Relaxed structures: RuSbP

Films of RuSbP were cut with (010), (100) or (110) faces. Each has the bulk's composition, and bare surfaces. Indices refer to the conventional cell of the ordered crystal (Pmn21). The in-plane lattice was held at the bulk's, and all atoms relaxed.

RuSbP (Pmn21), relaxed in PBEsol:
{"group": "Pmn2_1", "cell": {"a": 3.029, "b": 5.545, "c": 6.262}, "sites": [["P", "2a", 0, 0.0627, 0.6495], ["Ru", "2a", 0, 0.2133, 0.9993], ["Sb", "2a", 0, 0.4123, 0.3784]]}

The (010) surface of RuSbP (Pmn21), 11.1 Å film, relaxed in PBEsol:
12
Lattice="6.262 0 0 0 3.0293 0 0 0 23.1176" pbc="T T F"
Sb 0.77 1.515 6.475
Ru 3.112 1.515 7.684
P 5.315 1.515 8.459
P 2.193 0 9.076
Ru 0.03 0 9.967
Sb 3.895 0 11.064
Sb 0.764 1.515 12.053
Ru 3.161 1.515 13.15
P 5.324 1.515 14.041
P 2.184 0 14.659
Ru 6.243 0 15.433
Sb 3.901 0 16.643

The (100) surface of RuSbP (Pmn21), 12.1 Å film, relaxed in PBEsol:
24
Lattice="5.5449 0 0 0 6.262 0 0 0 23.603" pbc="T T F"
Sb 2.354 0.81 6.379
Ru 1.158 3.149 6.664
P 0.458 5.273 6.726
Sb 3.252 3.877 7.912
Ru 4.376 0.005 8.045
P 5.232 2.149 8.041
Sb 2.303 0.773 9.5
Ru 1.166 3.14 9.558
P 0.361 5.333 9.573
Sb 3.254 3.903 11.019
Ru 4.367 0.015 11.051
P 5.19 2.201 11.056
P 0.355 5.332 12.547
Sb 2.291 0.772 12.584
Ru 1.178 3.146 12.552
Ru 4.379 0.009 14.045
P 5.184 2.202 14.03
Sb 3.242 3.904 14.103
Ru 1.169 3.136 15.558
P 0.313 5.28 15.562
Sb 2.292 0.746 15.691
Ru 4.387 0.018 16.939
P 5.086 2.142 16.877
Sb 3.191 3.941 17.224

The (110) surface of RuSbP (Pmn21), 10.6 Å film, relaxed in PBEsol:
24
Lattice="6.262 0 0 0 6.3184 0 0 0 21.9717" pbc="T T F"
Sb 0.769 2.159 6.511
P 2.145 5.227 6.749
Ru 0.077 5.981 7.075
Sb 3.926 0.724 7.233
Ru 3.079 3.208 7.221
P 5.296 3.941 7.417
P 2.174 3.691 9.209
Sb 0.779 0.694 9.265
Ru 0.003 4.397 9.557
Ru 3.165 1.644 9.768
Sb 3.889 5.452 10.039
P 5.326 2.387 10.17
P 2.195 2.262 11.802
Sb 0.758 5.515 11.933
Ru 0.034 3.005 12.203
Ru 3.134 0.251 12.415
Sb 3.91 3.954 12.707
P 5.305 0.958 12.762
P 2.165 0.708 14.555
Sb 0.795 3.925 14.739
Ru 6.209 1.441 14.751
Ru 3.208 4.986 14.897
P 5.276 5.74 15.223
Sb 3.9 2.49 15.46
